Relaxed structures: PbSnI4

The amount of Te in PbSnI4 was varied, by putting it in place of one I atom (next to 3 Pb) in cells of 24 and 6 atoms. In each cell the atoms and the lattice relaxed.

Te substituting for I (next to 3 Pb) in PbSnI4 (R-3m), 6.25% Te, spin-polarized, relaxed in PBE+D3(BJ) (VASP):
{"group": "R3m", "cell": {"a": 8.927, "c": 41.974}, "sites": [["I", "3a", 0, 0, 0.122], ["I", "3a", 0, 0, 0.2872], ["I", "3a", 0, 0, 0.8776], ["I", "9b", 0.0021, 0.5011, 0.2873], ["I", "9b", 0.0023, 0.5012, 0.7131], ["I", "9b", 0.1678, 0.3356, 0.4547], ["I", "9b", 0.1681, 0.3363, 0.2106], ["Pb", "3a", 0, 0, 0.999], ["Pb", "9b", 0.1713, 0.3425, 0.3354], ["Sn", "3a", 0, 0, 0.4989], ["Sn", "9b", 0.0002, 0.5001, 0.4997], ["Te", "3a", 0, 0, 0.7125]]}

Te substituting for I (next to 3 Pb) in PbSnI4 (R-3m), 25% Te, relaxed in PBE+D3(BJ) (VASP):
6
Lattice="-4.3731 0 0 -2.1865 -3.7872 0 -2.1865 1.2624 13.8642" pbc="T T T"
Pb -4.373 0 0.211
Te -4.373 -2.525 1.912
I -4.373 0 4.935
Sn -2.187 -1.262 6.869
I -4.373 -2.525 8.775
I -4.373 0 11.959
